Relaxed structures: InSn3

In InSn3, every In atom was replaced by Mg, Zn or Cd. Each began in the structure of InSn3, and the atoms and the lattice relaxed within its symmetry.

InSn3 (I4/mmm), relaxed in rev-vdW-DF2 (VASP):
{"group": "I4/mmm", "cell": {"a": 4.838, "c": 9.324}, "sites": [["In", "2a", 0, 0, 0], ["Sn", "2b", 0, 0, 0.5], ["Sn", "4d", 0, 0.5, 0.25]]}

InSn3 (I4/mmm), relaxed in r2SCAN (our DFT code):
{"group": "I4/mmm", "cell": {"a": 4.824, "c": 9.289}, "sites": [["In", "2a", 0, 0, 0], ["Sn", "2b", 0, 0, 0.5], ["Sn", "4d", 0, 0.5, 0.25]]}

InSn3 (I4/mmm), relaxed in MS1 (VASP):
{"group": "I4/mmm", "cell": {"a": 4.78, "c": 9.251}, "sites": [["In", "2a", 0, 0, 0], ["Sn", "2b", 0, 0, 0.5], ["Sn", "4d", 0, 0.5, 0.25]]}

InSn3 (I4/mmm), relaxed in HSE06 (our DFT code):
{"group": "I4/mmm", "cell": {"a": 4.905, "c": 9.014}, "sites": [["In", "2a", 0, 0, 0], ["Sn", "2b", 0, 0, 0.5], ["Sn", "4d", 0, 0.5, 0.25]]}

MgSn3 (I4/mmm), relaxed in rev-vdW-DF2 (VASP):
{"group": "I4/mmm", "cell": {"a": 4.597, "c": 9.784}, "sites": [["Mg", "2a", 0, 0, 0], ["Sn", "2b", 0, 0, 0.5], ["Sn", "4d", 0, 0.5, 0.25]]}

MgSn3 (I4/mmm), relaxed in MS1 (VASP):
{"group": "I4/mmm", "cell": {"a": 4.563, "c": 9.609}, "sites": [["Mg", "2a", 0, 0, 0], ["Sn", "2b", 0, 0, 0.5], ["Sn", "4d", 0, 0.5, 0.25]]}

ZnSn3 (I4/mmm), unstable to distortion according to a learned potential, relaxed in PBEsol (our DFT code):
{"group": "I4/mmm", "cell": {"a": 4.845, "c": 8.125}, "sites": [["Sn", "2b", 0, 0, 0.5], ["Sn", "4d", 0, 0.5, 0.25], ["Zn", "2a", 0, 0, 0]]}

ZnSn3 (I4/mmm), unstable to distortion according to a learned potential, relaxed in rev-vdW-DF2 (VASP):
{"group": "I4/mmm", "cell": {"a": 4.916, "c": 8.232}, "sites": [["Sn", "2b", 0, 0, 0.5], ["Sn", "4d", 0, 0.5, 0.25], ["Zn", "2a", 0, 0, 0]]}

ZnSn3 (I4/mmm), unstable to distortion according to a learned potential, relaxed in r2SCAN (our DFT code):
{"group": "I4/mmm", "cell": {"a": 4.887, "c": 8.204}, "sites": [["Sn", "2b", 0, 0, 0.5], ["Sn", "4d", 0, 0.5, 0.25], ["Zn", "2a", 0, 0, 0]]}

ZnSn3 (I4/mmm), unstable to distortion according to a learned potential, relaxed in HSE06 (our DFT code) (doubtful: it relaxed to a cell whose proportions differ from the given one's by over 8%):
{"group": "I4/mmm", "cell": {"a": 5.122, "c": 7.565}, "sites": [["Sn", "2b", 0, 0, 0.5], ["Sn", "4d", 0, 0.5, 0.25], ["Zn", "2a", 0, 0, 0]]}

CdSn3 (I4/mmm), relaxed in PBEsol (our DFT code):
{"group": "I4/mmm", "cell": {"a": 4.547, "c": 9.851}, "sites": [["Cd", "2a", 0, 0, 0], ["Sn", "2b", 0, 0, 0.5], ["Sn", "4d", 0, 0.5, 0.25]]}

CdSn3 (I4/mmm), relaxed in rev-vdW-DF2 (VASP):
{"group": "I4/mmm", "cell": {"a": 4.602, "c": 10.015}, "sites": [["Cd", "2a", 0, 0, 0], ["Sn", "2b", 0, 0, 0.5], ["Sn", "4d", 0, 0.5, 0.25]]}

CdSn3 (I4/mmm), relaxed in r2SCAN (our DFT code):
{"group": "I4/mmm", "cell": {"a": 4.583, "c": 10.004}, "sites": [["Cd", "2a", 0, 0, 0], ["Sn", "2b", 0, 0, 0.5], ["Sn", "4d", 0, 0.5, 0.25]]}

CdSn3 (I4/mmm), relaxed in HSE06 (our DFT code):
{"group": "I4/mmm", "cell": {"a": 4.608, "c": 9.925}, "sites": [["Cd", "2a", 0, 0, 0], ["Sn", "2b", 0, 0, 0.5], ["Sn", "4d", 0, 0.5, 0.25]]}

CdSn3 (I4/mmm), held on the lattice of InSn3, relaxed in PBEsol (our DFT code) (doubtful):
{"group": "I4/mmm", "cell": {"a": 4.771, "c": 9.217}, "sites": [["Cd", "2a", 0, 0, 0], ["Sn", "2b", 0, 0, 0.5], ["Sn", "4d", 0, 0.5, 0.25]]}

CdSn3 (I4/mmm), held on the lattice of InSn3, relaxed in rev-vdW-DF2 (VASP):
{"group": "I4/mmm", "cell": {"a": 4.838, "c": 9.32}, "sites": [["Cd", "2a", 0, 0, 0], ["Sn", "2b", 0, 0, 0.5], ["Sn", "4d", 0, 0.5, 0.25]]}

CdSn3 (I4/mmm), held on the lattice of InSn3, relaxed in r2SCAN (our DFT code):
{"group": "I4/mmm", "cell": {"a": 4.825, "c": 9.289}, "sites": [["Cd", "2a", 0, 0, 0], ["Sn", "2b", 0, 0, 0.5], ["Sn", "4d", 0, 0.5, 0.25]]}

CdSn3 (I4/mmm), held on the lattice of InSn3, relaxed in HSE06 (our DFT code):
{"group": "I4/mmm", "cell": {"a": 4.901, "c": 9.03}, "sites": [["Cd", "2a", 0, 0, 0], ["Sn", "2b", 0, 0, 0.5], ["Sn", "4d", 0, 0.5, 0.25]]}
